Relaxed structures: SiC

The amount of P in SiC was varied, by putting it in place of one Si atom (site 4 of 5) in cells of 70, 40 and 10 atoms. In each cell the atoms and the lattice relaxed.

P substituting for Si (site 4 of 5) in SiC (P3m1), 2.86% P, spin-polarized, relaxed in PBE:
{"group": "P3", "cell": {"a": 8.179, "c": 12.642}, "sites": [["C", "1a", 0, 0, 0.2494], ["C", "1a", 0, 0, 0.8499], ["C", "1b", "1/3", "2/3", 0.6551], ["C", "1c", "2/3", "1/3", 0.0496], ["C", "1c", "2/3", "1/3", 0.4503], ["C", "3d", 0.0475, 0.8097, 0.6499], ["C", "3d", 0.0949, 0.6191, 0.0495], ["C", "3d", 0.0963, 0.6193, 0.4512], ["C", "3d", 0.1429, 0.4287, 0.2501], ["C", "3d", 0.1489, 0.4365, 0.8481], ["C", "3d", 0.238, 0.0477, 0.4503], ["C", "3d", 0.2381, 0.0466, 0.0486], ["C", "3d", 0.4275, 0.2834, 0.8499], ["C", "3d", 0.4283, 0.2857, 0.25], ["C", "3d", 0.4763, 0.0953, 0.6499], ["P", "1b", "1/3", "2/3", 0.7998], ["Si", "1a", 0, 0, 0.4004], ["Si", "1a", 0, 0, 0.9995], ["Si", "1c", "2/3", "1/3", 0.2003], ["Si", "1c", "2/3", "1/3", 0.6001], ["Si", "3d", 0.0462, 0.8086, 0.7988], ["Si", "3d", 0.0933, 0.6188, 0.601], ["Si", "3d", 0.0952, 0.6191, 0.2003], ["Si", "3d", 0.1427, 0.4285, 0.4009], ["Si", "3d", 0.144, 0.4302, 0.0005], ["Si", "3d", 0.2381, 0.0475, 0.6002], ["Si", "3d", 0.2382, 0.0473, 0.1999], ["Si", "3d", 0.4284, 0.2858, 0.4009], ["Si", "3d", 0.4287, 0.2851, 0.9997], ["Si", "3d", 0.4789, 0.096, 0.7988]]}

P substituting for Si (site 4 of 5) in SiC (P3m1), 5% P, spin-polarized, relaxed in PBE:
{"group": "P3m1", "cell": {"a": 6.183, "c": 12.613}, "sites": [["C", "1a", 0, 0, 0.345], ["C", "1b", "1/3", "2/3", 0.1503], ["C", "1b", "1/3", "2/3", 0.7493], ["C", "1c", "2/3", "1/3", 0.5495], ["C", "1c", "2/3", "1/3", 0.9535], ["C", "3d", 0.1659, 0.3318, 0.5488], ["C", "3d", 0.1668, 0.3336, 0.9506], ["C", "3d", 0.3254, 0.1627, 0.152], ["C", "3d", 0.3336, 0.1668, 0.7502], ["C", "3d", 0.5001, 0.0002, 0.3502], ["P", "1a", 0, 0, 0.2006], ["Si", "1b", "1/3", "2/3", 0.0005], ["Si", "1b", "1/3", "2/3", 0.5979], ["Si", "1c", "2/3", "1/3", 0.3996], ["Si", "1c", "2/3", "1/3", 0.8006], ["Si", "3d", 0.0038, 0.5019, 0.2018], ["Si", "3d", 0.1667, 0.3335, 0.7996], ["Si", "3d", 0.1677, 0.3354, 0.3987], ["Si", "3d", 0.3311, 0.1656, 0], ["Si", "3d", 0.3337, 0.1669, 0.599]]}

P substituting for Si (site 4 of 5) in SiC (P3m1), 20% P, relaxed in PBE:
10
Lattice="3.0976 0 0 -1.5488 2.6826 0 0 0 12.4597" pbc="T T T"
Si 0 1.788 0.023
C 0 1.788 1.95
P 1.549 0.894 2.515
C 1.549 0.894 4.304
Si 0 0 4.933
C 0 0 6.816
Si 0 1.788 7.437
C 0 1.788 9.348
Si 0 0 9.969
C 0 0 11.889
